Relaxed structures: B3AlSb4

In B3AlSb4, every Sb atom was replaced by N, P or As. Each began in the structure of B3AlSb4, and the atoms and the lattice relaxed within its symmetry.

B3AlSb4 (Amm2), relaxed in PBEsol+D3 (GPAW):
{"group": "Amm2", "cell": {"a": 3.81, "b": 7.746, "c": 10.983}, "sites": [["Al", "2a", 0, 0, 0.9977], ["B", "2a", 0, 0, 0.4981], ["B", "4e", 0.5, 0.2484, 0.2504], ["Sb", "2b", 0.5, 0, 0.1448], ["Sb", "2b", 0.5, 0, 0.6244], ["Sb", "4d", 0, 0.2327, 0.3671]]}

B3AlSb4 (Amm2), relaxed in LDA (CP2K):
{"group": "Amm2", "cell": {"a": 3.813, "b": 7.714, "c": 10.948}, "sites": [["Al", "2a", 0, 0, 0.9986], ["B", "2a", 0, 0, 0.498], ["B", "4e", 0.5, 0.2479, 0.2505], ["Sb", "2b", 0.5, 0, 0.1433], ["Sb", "2b", 0.5, 0, 0.6242], ["Sb", "4d", 0, 0.2339, 0.3674]]}

B3AlN4 (Amm2), relaxed in r2SCAN (VASP):
{"group": "Amm2", "cell": {"a": 2.69, "b": 5.419, "c": 7.726}, "sites": [["Al", "2a", 0, 0, 0.9997], ["B", "2a", 0, 0, 0.4958], ["B", "4e", 0.5, 0.2388, 0.2513], ["N", "2b", 0.5, 0, 0.1467], ["N", "2b", 0.5, 0, 0.6225], ["N", "4d", 0, 0.2311, 0.3663]]}

B3AlN4 (Amm2), relaxed in PBEsol+D3 (GPAW):
{"group": "Amm2", "cell": {"a": 2.679, "b": 5.403, "c": 7.71}, "sites": [["Al", "2a", 0, 0, 0.9993], ["B", "2a", 0, 0, 0.4959], ["B", "4e", 0.5, 0.2397, 0.2513], ["N", "2b", 0.5, 0, 0.1481], ["N", "2b", 0.5, 0, 0.6227], ["N", "4d", 0, 0.2298, 0.3657]]}

B3AlN4 (Amm2), relaxed in LDA (CP2K):
{"group": "Amm2", "cell": {"a": 2.663, "b": 5.365, "c": 7.652}, "sites": [["Al", "2a", 0, 0, 0.9997], ["B", "2a", 0, 0, 0.496], ["B", "4e", 0.5, 0.2405, 0.2511], ["N", "2b", 0.5, 0, 0.1467], ["N", "2b", 0.5, 0, 0.6229], ["N", "4d", 0, 0.2311, 0.3662]]}

B3AlP4 (Amm2), relaxed in r2SCAN (VASP):
{"group": "Amm2", "cell": {"a": 3.355, "b": 6.812, "c": 9.702}, "sites": [["Al", "2a", 0, 0, 0.9983], ["B", "2a", 0, 0, 0.4973], ["B", "4e", 0.5, 0.2457, 0.2509], ["P", "2b", 0.5, 0, 0.1469], ["P", "2b", 0.5, 0, 0.6235], ["P", "4d", 0, 0.231, 0.3661]]}

B3AlP4 (Amm2), relaxed in PBEsol (VASP):
{"group": "Amm2", "cell": {"a": 3.341, "b": 6.794, "c": 9.679}, "sites": [["Al", "2a", 0, 0, 0.9979], ["B", "2a", 0, 0, 0.4976], ["B", "4e", 0.5, 0.2467, 0.2507], ["P", "2b", 0.5, 0, 0.148], ["P", "2b", 0.5, 0, 0.6237], ["P", "4d", 0, 0.2299, 0.3657]]}

B3AlP4 (Amm2), relaxed in PBEsol+D3 (GPAW):
{"group": "Amm2", "cell": {"a": 3.328, "b": 6.773, "c": 9.651}, "sites": [["Al", "2a", 0, 0, 0.9976], ["B", "2a", 0, 0, 0.4978], ["B", "4e", 0.5, 0.2472, 0.2507], ["P", "2b", 0.5, 0, 0.1482], ["P", "2b", 0.5, 0, 0.6238], ["P", "4d", 0, 0.2296, 0.3656]]}

B3AlP4 (Amm2), relaxed in LDA (CP2K):
{"group": "Amm2", "cell": {"a": 3.319, "b": 6.742, "c": 9.603}, "sites": [["Al", "2a", 0, 0, 0.9982], ["B", "2a", 0, 0, 0.4975], ["B", "4e", 0.5, 0.2466, 0.2507], ["P", "2b", 0.5, 0, 0.1474], ["P", "2b", 0.5, 0, 0.6236], ["P", "4d", 0, 0.2305, 0.3659]]}

B3AlAs4 (Amm2), relaxed in r2SCAN (VASP):
{"group": "Amm2", "cell": {"a": 3.531, "b": 7.149, "c": 10.171}, "sites": [["Al", "2a", 0, 0, 0.9991], ["As", "2b", 0.5, 0, 0.1446], ["As", "2b", 0.5, 0, 0.6237], ["As", "4d", 0, 0.2332, 0.3671], ["B", "2a", 0, 0, 0.4971], ["B", "4e", 0.5, 0.2456, 0.2507]]}

B3AlAs4 (Amm2), relaxed in PBEsol (VASP):
{"group": "Amm2", "cell": {"a": 3.52, "b": 7.137, "c": 10.153}, "sites": [["Al", "2a", 0, 0, 0.9986], ["As", "2b", 0.5, 0, 0.1455], ["As", "2b", 0.5, 0, 0.6238], ["As", "4d", 0, 0.2323, 0.3666], ["B", "2a", 0, 0, 0.4974], ["B", "4e", 0.5, 0.2466, 0.2506]]}

B3AlAs4 (Amm2), relaxed in PBEsol+D3 (GPAW):
{"group": "Amm2", "cell": {"a": 3.501, "b": 7.106, "c": 10.114}, "sites": [["Al", "2a", 0, 0, 0.9983], ["As", "2b", 0.5, 0, 0.1458], ["As", "2b", 0.5, 0, 0.6239], ["As", "4d", 0, 0.232, 0.3666], ["B", "2a", 0, 0, 0.4976], ["B", "4e", 0.5, 0.2469, 0.2506]]}

B3AlAs4 (Amm2), relaxed in LDA (CP2K):
{"group": "Amm2", "cell": {"a": 3.488, "b": 7.066, "c": 10.053}, "sites": [["Al", "2a", 0, 0, 0.9988], ["As", "2b", 0.5, 0, 0.1452], ["As", "2b", 0.5, 0, 0.6238], ["As", "4d", 0, 0.2325, 0.3668], ["B", "2a", 0, 0, 0.4974], ["B", "4e", 0.5, 0.2465, 0.2506]]}
